Relaxed structures: NaLiBeGeSe4

A uniaxial stress strained NaLiBeGeSe4 along [001]. Positive strain is tensile. Indices refer to the conventional cell of the ordered crystal (I-4). The atoms and the rest of the lattice relaxed, so that the only stress is the imposed one.

NaLiBeGeSe4 (I-4), relaxed in HSE06 (VASP):
{"group": "I-4", "cell": {"a": 6.213, "c": 9.576}, "sites": [["Be", "2b", 0, 0, 0.5], ["Ge", "2c", 0, 0.5, 0.25], ["Li", "2a", 0, 0, 0], ["Na", "2d", 0, 0.5, 0.75], ["Se", "8g", 0.193, 0.7438, 0.3913]]}

NaLiBeGeSe4 (I-4), relaxed in LDA (GPAW):
{"group": "I-4", "cell": {"a": 6.183, "c": 9.135}, "sites": [["Be", "2b", 0, 0, 0.5], ["Ge", "2c", 0, 0.5, 0.25], ["Li", "2a", 0, 0, 0], ["Na", "2d", 0, 0.5, 0.75], ["Se", "8g", 0.1972, 0.7449, 0.3947]]}

NaLiBeGeSe4 (I-4), relaxed in revTPSS (VASP):
{"group": "I-4", "cell": {"a": 6.317, "c": 9.298}, "sites": [["Be", "2b", 0, 0, 0.5], ["Ge", "2c", 0, 0.5, 0.25], ["Li", "2a", 0, 0, 0], ["Na", "2d", 0, 0.5, 0.75], ["Se", "8g", 0.1933, 0.744, 0.3938]]}

NaLiBeGeSe4 (I-4), -1% uniaxial strain along [001], relaxed in HSE06 (VASP):
{"group": "I-4", "cell": {"a": 6.234, "c": 9.481}, "sites": [["Be", "2b", 0, 0, 0.5], ["Ge", "2c", 0, 0.5, 0.25], ["Li", "2a", 0, 0, 0], ["Na", "2d", 0, 0.5, 0.75], ["Se", "8g", 0.1928, 0.7437, 0.3917]]}

NaLiBeGeSe4 (I-4), -1% uniaxial strain along [001], relaxed in PBEsol (VASP):
{"group": "I-4", "cell": {"a": 6.284, "c": 9.159}, "sites": [["Be", "2b", 0, 0, 0.5], ["Ge", "2c", 0, 0.5, 0.25], ["Li", "2a", 0, 0, 0], ["Na", "2d", 0, 0.5, 0.75], ["Se", "8g", 0.194, 0.7441, 0.395]]}

NaLiBeGeSe4 (I-4), -1% uniaxial strain along [001], relaxed in r2SCAN (VASP):
{"group": "I-4", "cell": {"a": 6.269, "c": 9.357}, "sites": [["Be", "2b", 0, 0, 0.5], ["Ge", "2c", 0, 0.5, 0.25], ["Li", "2a", 0, 0, 0], ["Na", "2d", 0, 0.5, 0.75], ["Se", "8g", 0.194, 0.7436, 0.3921]]}

NaLiBeGeSe4 (I-4), -1% uniaxial strain along [001], relaxed in revTPSS (VASP):
{"group": "I-4", "cell": {"a": 6.337, "c": 9.205}, "sites": [["Be", "2b", 0, 0, 0.5], ["Ge", "2c", 0, 0.5, 0.25], ["Li", "2a", 0, 0, 0], ["Na", "2d", 0, 0.5, 0.75], ["Se", "8g", 0.1931, 0.7439, 0.3942]]}

NaLiBeGeSe4 (I-4), -0.5% uniaxial strain along [001], relaxed in HSE06 (VASP):
{"group": "I-4", "cell": {"a": 6.224, "c": 9.529}, "sites": [["Be", "2b", 0, 0, 0.5], ["Ge", "2c", 0, 0.5, 0.25], ["Li", "2a", 0, 0, 0], ["Na", "2d", 0, 0.5, 0.75], ["Se", "8g", 0.1929, 0.7437, 0.3915]]}

NaLiBeGeSe4 (I-4), -0.5% uniaxial strain along [001], relaxed in PBEsol (VASP):
{"group": "I-4", "cell": {"a": 6.274, "c": 9.206}, "sites": [["Be", "2b", 0, 0, 0.5], ["Ge", "2c", 0, 0.5, 0.25], ["Li", "2a", 0, 0, 0], ["Na", "2d", 0, 0.5, 0.75], ["Se", "8g", 0.1941, 0.7442, 0.3947]]}

NaLiBeGeSe4 (I-4), -0.5% uniaxial strain along [001], relaxed in r2SCAN (VASP):
{"group": "I-4", "cell": {"a": 6.258, "c": 9.404}, "sites": [["Be", "2b", 0, 0, 0.5], ["Ge", "2c", 0, 0.5, 0.25], ["Li", "2a", 0, 0, 0], ["Na", "2d", 0, 0.5, 0.75], ["Se", "8g", 0.1941, 0.7437, 0.3919]]}

NaLiBeGeSe4 (I-4), -0.5% uniaxial strain along [001], relaxed in revTPSS (VASP):
{"group": "I-4", "cell": {"a": 6.327, "c": 9.252}, "sites": [["Be", "2b", 0, 0, 0.5], ["Ge", "2c", 0, 0.5, 0.25], ["Li", "2a", 0, 0, 0], ["Na", "2d", 0, 0.5, 0.75], ["Se", "8g", 0.1932, 0.7439, 0.394]]}

NaLiBeGeSe4 (I-4), +0.5% uniaxial strain along [001], relaxed in HSE06 (VASP):
{"group": "I-4", "cell": {"a": 6.203, "c": 9.624}, "sites": [["Be", "2b", 0, 0, 0.5], ["Ge", "2c", 0, 0.5, 0.25], ["Li", "2a", 0, 0, 0], ["Na", "2d", 0, 0.5, 0.75], ["Se", "8g", 0.1931, 0.7438, 0.3911]]}

NaLiBeGeSe4 (I-4), +0.5% uniaxial strain along [001], relaxed in PBEsol (VASP):
{"group": "I-4", "cell": {"a": 6.254, "c": 9.298}, "sites": [["Be", "2b", 0, 0, 0.5], ["Ge", "2c", 0, 0.5, 0.25], ["Li", "2a", 0, 0, 0], ["Na", "2d", 0, 0.5, 0.75], ["Se", "8g", 0.1943, 0.7443, 0.3943]]}

NaLiBeGeSe4 (I-4), +0.5% uniaxial strain along [001], relaxed in r2SCAN (VASP):
{"group": "I-4", "cell": {"a": 6.237, "c": 9.499}, "sites": [["Be", "2b", 0, 0, 0.5], ["Ge", "2c", 0, 0.5, 0.25], ["Li", "2a", 0, 0, 0], ["Na", "2d", 0, 0.5, 0.75], ["Se", "8g", 0.1943, 0.7438, 0.3915]]}

NaLiBeGeSe4 (I-4), +0.5% uniaxial strain along [001], relaxed in revTPSS (VASP):
{"group": "I-4", "cell": {"a": 6.306, "c": 9.345}, "sites": [["Be", "2b", 0, 0, 0.5], ["Ge", "2c", 0, 0.5, 0.25], ["Li", "2a", 0, 0, 0], ["Na", "2d", 0, 0.5, 0.75], ["Se", "8g", 0.1934, 0.744, 0.3935]]}

NaLiBeGeSe4 (I-4), +1% uniaxial strain along [001], relaxed in HSE06 (VASP):
{"group": "I-4", "cell": {"a": 6.192, "c": 9.672}, "sites": [["Be", "2b", 0, 0, 0.5], ["Ge", "2c", 0, 0.5, 0.25], ["Li", "2a", 0, 0, 0], ["Na", "2d", 0, 0.5, 0.75], ["Se", "8g", 0.1932, 0.7439, 0.3909]]}

NaLiBeGeSe4 (I-4), +1% uniaxial strain along [001], relaxed in PBEsol (VASP):
{"group": "I-4", "cell": {"a": 6.244, "c": 9.344}, "sites": [["Be", "2b", 0, 0, 0.5], ["Ge", "2c", 0, 0.5, 0.25], ["Li", "2a", 0, 0, 0], ["Na", "2d", 0, 0.5, 0.75], ["Se", "8g", 0.1944, 0.7443, 0.3941]]}

NaLiBeGeSe4 (I-4), +1% uniaxial strain along [001], relaxed in r2SCAN (VASP):
{"group": "I-4", "cell": {"a": 6.227, "c": 9.546}, "sites": [["Be", "2b", 0, 0, 0.5], ["Ge", "2c", 0, 0.5, 0.25], ["Li", "2a", 0, 0, 0], ["Na", "2d", 0, 0.5, 0.75], ["Se", "8g", 0.1945, 0.7438, 0.3913]]}

NaLiBeGeSe4 (I-4), +1% uniaxial strain along [001], relaxed in LDA (GPAW):
{"group": "I-4", "cell": {"a": 6.162, "c": 9.228}, "sites": [["Be", "2b", 0, 0, 0.5], ["Ge", "2c", 0, 0.5, 0.25], ["Li", "2a", 0, 0, 0], ["Na", "2d", 0, 0.5, 0.75], ["Se", "8g", 0.1975, 0.745, 0.3942]]}

NaLiBeGeSe4 (I-4), +1% uniaxial strain along [001], relaxed in revTPSS (VASP):
{"group": "I-4", "cell": {"a": 6.296, "c": 9.391}, "sites": [["Be", "2b", 0, 0, 0.5], ["Ge", "2c", 0, 0.5, 0.25], ["Li", "2a", 0, 0, 0], ["Na", "2d", 0, 0.5, 0.75], ["Se", "8g", 0.1935, 0.7441, 0.3933]]}

NaLiBeGeSe4 (I-4), +1% uniaxial strain along [001], other dimensions held, relaxed in HSE06 (VASP):
{"group": "I-4", "cell": {"a": 6.213, "c": 9.672}, "sites": [["Be", "2b", 0, 0, 0.5], ["Ge", "2c", 0, 0.5, 0.25], ["Li", "2a", 0, 0, 0], ["Na", "2d", 0, 0.5, 0.75], ["Se", "8g", 0.1924, 0.7439, 0.3909]]}

NaLiBeGeSe4 (I-4), +1% uniaxial strain along [001], other dimensions held, relaxed in PBEsol (VASP):
{"group": "I-4", "cell": {"a": 6.264, "c": 9.344}, "sites": [["Be", "2b", 0, 0, 0.5], ["Ge", "2c", 0, 0.5, 0.25], ["Li", "2a", 0, 0, 0], ["Na", "2d", 0, 0.5, 0.75], ["Se", "8g", 0.1936, 0.7443, 0.394]]}

NaLiBeGeSe4 (I-4), +1% uniaxial strain along [001], other dimensions held, relaxed in r2SCAN (VASP):
{"group": "I-4", "cell": {"a": 6.248, "c": 9.546}, "sites": [["Be", "2b", 0, 0, 0.5], ["Ge", "2c", 0, 0.5, 0.25], ["Li", "2a", 0, 0, 0], ["Na", "2d", 0, 0.5, 0.75], ["Se", "8g", 0.1937, 0.7438, 0.3913]]}

NaLiBeGeSe4 (I-4), +1% uniaxial strain along [001], other dimensions held, relaxed in revTPSS (VASP):
{"group": "I-4", "cell": {"a": 6.317, "c": 9.391}, "sites": [["Be", "2b", 0, 0, 0.5], ["Ge", "2c", 0, 0.5, 0.25], ["Li", "2a", 0, 0, 0], ["Na", "2d", 0, 0.5, 0.75], ["Se", "8g", 0.1927, 0.7441, 0.3933]]}
